Relaxed structures: NbAlF5

In NbAlF5, a fraction x of the Nb atoms was replaced by Ta. Every composition used one cell of 14 atoms with 2 of these sites, and the atoms and the lattice relaxed.

NbAlF5 (started in C2/m), relaxed in PBEsol (GPAW) (doubtful: it relaxed to a cell whose proportions differ from the given one's by over 8%):
{"group": "Immm", "cell": {"a": 3.424, "b": 6.775, "c": 7.824}, "sites": [["Al", "2a", 0, 0, 0], ["F", "2b", 0, 0.5, 0.5], ["F", "4g", 0, 0.2736, 0], ["F", "4i", 0, 0, 0.2307], ["Nb", "2c", 0, 0, 0.5]]}

TaNbAl2F10 (C2/m), relaxed in PBEsol (GPAW) (doubtful: it relaxed to a cell whose proportions differ from the given one's by over 8%):
{"group": "C2/m", "cell": {"a": 9.05, "b": 6.273, "c": 7.273, "beta": 124.21}, "sites": [["Al", "4i", 0.0003, 0, 0.2506], ["F", "2a", 0, 0, 0], ["F", "2c", 0, 0, 0.5], ["F", "4i", 0.2366, 0, 0.9177], ["F", "4i", 0.2392, 0, 0.422], ["F", "8j", 0.0023, 0.3004, 0.2526], ["Nb", "2b", 0, 0.5, 0], ["Ta", "2d", 0, 0.5, 0.5]]}

TaAlF5 (C2/m), relaxed in PBEsol (GPAW) (doubtful: it relaxed to a cell whose proportions differ from the given one's by over 8%):
{"group": "C2/m", "cell": {"a": 7.741, "b": 6.244, "c": 3.657, "beta": 105.97}, "sites": [["Al", "2a", 0, 0, 0], ["F", "2c", 0, 0, 0.5], ["F", "4g", 0, 0.3045, 0], ["F", "4i", 0.239, 0, 0.1312], ["Ta", "2d", 0, 0.5, 0.5]]}
